Relaxed structures: SnSi5C6

A uniaxial stress strained SnSi5C6 along [11-20]. Positive strain is tensile. Indices refer to the conventional cell of the ordered crystal (P3m1). The atoms and the rest of the lattice relaxed, so that the only stress is the imposed one.

SnSi5C6 (P3m1), -3% uniaxial strain along [11-20], relaxed in LDA (VASP):
{"group": "Cm", "cell": {"a": 5.481, "b": 3.05, "c": 15.558, "beta": 90.0}, "sites": [["C", "2a", 0.0025, 0, 0.5509], ["C", "2a", 0.0032, 0, 0.1924], ["C", "2a", 0.1586, 0.5, 0.8719], ["C", "2a", 0.1758, 0.5, 0.3929], ["C", "2a", 0.3306, 0, 0.7115], ["C", "2a", 0.3308, 0, 0.0333], ["Si", "2a", 0.0001, 0, 0.6715], ["Si", "2a", 0.1613, 0.5, 0.9929], ["Si", "2a", 0.1721, 0.5, 0.5109], ["Si", "2a", 0.3283, 0, 0.8321], ["Si", "2a", 0.3335, 0, 0.154], ["Sn", "2a", 0.0031, 0, 0.332]]}

SnSi5C6 (P3m1), -1.5% uniaxial strain along [11-20], relaxed in LDA (VASP):
{"group": "Cm", "cell": {"a": 5.463, "b": 3.097, "c": 15.538, "beta": 90.0}, "sites": [["C", "2a", 0.0013, 0, 0.5507], ["C", "2a", 0.0016, 0, 0.1924], ["C", "2a", 0.1627, 0.5, 0.8718], ["C", "2a", 0.1712, 0.5, 0.3926], ["C", "2a", 0.332, 0, 0.7113], ["C", "2a", 0.332, 0, 0.0332], ["Si", "2a", 0, 0, 0.6715], ["Si", "2a", 0.164, 0.5, 0.9931], ["Si", "2a", 0.1694, 0.5, 0.5109], ["Si", "2a", 0.3308, 0, 0.8322], ["Si", "2a", 0.3335, 0, 0.1542], ["Sn", "2a", 0.0015, 0, 0.3323]]}

SnSi5C6 (P3m1), +1.5% uniaxial strain along [11-20], relaxed in LDA (VASP):
{"group": "Cm", "cell": {"a": 5.425, "b": 3.191, "c": 15.495, "beta": 90.0}, "sites": [["C", "2a", 0.0015, 0, 0.4497], ["C", "2a", 0.0016, 0, 0.8077], ["C", "2a", 0.1652, 0.5, 0.9669], ["C", "2a", 0.1653, 0.5, 0.289], ["C", "2a", 0.3291, 0, 0.1284], ["C", "2a", 0.3382, 0, 0.608], ["Si", "2a", 0, 0, 0.3283], ["Si", "2a", 0.1639, 0.5, 0.1676], ["Si", "2a", 0.1668, 0.5, 0.8454], ["Si", "2a", 0.3305, 0, 0.0066], ["Si", "2a", 0.3362, 0, 0.4891], ["Sn", "2a", 0.0017, 0, 0.6671]]}

SnSi5C6 (P3m1), +3% uniaxial strain along [11-20], relaxed in LDA (VASP):
{"group": "Cm", "cell": {"a": 5.405, "b": 3.239, "c": 15.472, "beta": 90.01}, "sites": [["C", "2a", 0.0031, 0, 0.4498], ["C", "2a", 0.0031, 0, 0.8077], ["C", "2a", 0.1635, 0.5, 0.9669], ["C", "2a", 0.164, 0.5, 0.2891], ["C", "2a", 0.3248, 0, 0.1285], ["C", "2a", 0.3432, 0, 0.6083], ["Si", "2a", 0.1609, 0.5, 0.1675], ["Si", "2a", 0.167, 0.5, 0.8453], ["Si", "2a", 0.3276, 0, 0.0065], ["Si", "2a", 0.3391, 0, 0.4891], ["Si", "2a", 0.5, 0.5, 0.3283], ["Sn", "2a", 0.0036, 0, 0.6668]]}

SnSi5C6 (P3m1), +3% uniaxial strain along [11-20], other dimensions held, relaxed in LDA (VASP):
{"group": "Cm", "cell": {"a": 5.446, "b": 3.239, "c": 15.517, "beta": 90.0}, "sites": [["C", "2a", 0.0024, 0, 0.1924], ["C", "2a", 0.0024, 0, 0.5501], ["C", "2a", 0.1642, 0.5, 0.0331], ["C", "2a", 0.1647, 0.5, 0.7109], ["C", "2a", 0.3269, 0, 0.8715], ["C", "2a", 0.3409, 0, 0.3916], ["Si", "2a", 0.1623, 0.5, 0.8324], ["Si", "2a", 0.1669, 0.5, 0.1548], ["Si", "2a", 0.329, 0, 0.9935], ["Si", "2a", 0.3377, 0, 0.5108], ["Si", "2a", 0.5, 0.5, 0.6716], ["Sn", "2a", 0.0026, 0, 0.3334]]}
